Relaxed structures: GeSSe

The amount of Sb in GeSSe was varied, by putting it in place of one Se atom in cells of 36, 24 and 12 atoms. In each cell the atoms and the lattice relaxed.

Sb substituting for Se in GeSSe (Cc), 8.33% Sb, spin-polarized, relaxed in PBEsol (VASP):
36
Lattice="8.3892 -2.9247 4.7134 8.4766 2.8914 -4.9114 -0.1105 5.4759 9.3991" pbc="T T T"
S 7.004 2.884 -2.522
Se 9.878 2.796 -0.191
Se 4.262 2.797 -0.13
Ge 8.441 4.238 1.029
S 9.808 0.037 2.132
Se 12.625 2.748 2.154
Se 7.011 2.775 2.244
S 9.727 5.629 2.194
S 4.184 -0.023 2.325
Ge 8.507 1.331 3.385
Ge 14.083 1.331 3.378
Ge 8.347 6.99 3.362
Ge 2.844 1.34 3.501
Se 7.091 -0.162 4.623
S 4.251 2.64 4.649
S 9.841 2.647 4.609
S 15.468 2.65 4.555
Se 7.049 5.465 4.679
Ge 11.213 6.947 5.675
Ge 5.586 1.287 5.829
Ge 11.213 1.317 5.781
Ge 5.564 6.917 5.788
S 12.559 2.693 6.927
Se 9.796 5.499 6.909
Se 9.793 -0.129 7.021
S 6.925 2.665 6.972
Se 4.094 5.49 6.978
Ge 11.205 4.023 8.118
Ge 5.636 4.108 8.114
S 7.063 5.48 9.12
Se 9.739 2.625 9.332
S 12.584 5.329 9.318
Se 4.271 2.641 9.421
S 1.37 5.356 9.411
Ge 8.268 4.122 10.473
Sb 6.482 2.834 11.929

Sb substituting for Se in GeSSe (Cc), 12.5% Sb, spin-polarized, relaxed in PBEsol (VASP):
24
Lattice="5.5795 -5.6074 0.0783 0.0937 0.2096 -9.6393 2.729 8.2937 4.5749" pbc="T T T"
Ge 2.899 -1.215 -8.462
S 4.26 0.153 -7.304
Se 1.504 2.958 -7.316
Ge 2.913 1.476 -6.097
S 4.4 -2.648 -4.97
Se 1.467 0.082 -4.854
S 4.29 2.764 -4.866
Se 7.109 -0.017 -4.807
Ge 5.633 1.416 -3.656
Ge 5.568 -4.043 -3.616
Se 4.194 5.623 -2.673
S 6.98 2.837 -2.573
S 1.421 2.923 -2.586
Se 4.18 0.046 -2.372
Ge 5.71 4.295 -1.438
Ge 5.69 -1.399 -1.251
Se 4.317 2.827 -0.151
Se 4.309 -2.897 0.001
S 1.468 -0.097 -0.004
S 7.033 -0.08 -0.023
Ge 2.819 4.208 1.089
S 4.092 5.619 2.244
Sb 6.486 2.971 2.405
Ge 2.687 6.949 3.439

Sb substituting for Se in GeSSe (Cc), 25% Sb, relaxed in PBEsol (VASP):
12
Lattice="-2.542 2.7767 -5.25 2.8176 -2.4634 -5.2167 -5.3562 -5.2338 0.4103" pbc="T T T"
Ge -2.378 -1.138 -8.93
S -1.252 0.463 -7.824
Se -3.814 -2.41 -7.522
Sb 0.875 -1.775 -7.409
Ge -2.299 -3.918 -6.451
Se -3.54 -5.424 -5.059
S -6.334 -2.398 -5.058
S -1.159 -2.629 -4.96
Se -3.58 0.022 -4.905
Ge -5.361 -3.911 -3.661
S -3.792 -2.535 -2.634
Ge -0.102 -1.094 -1.188
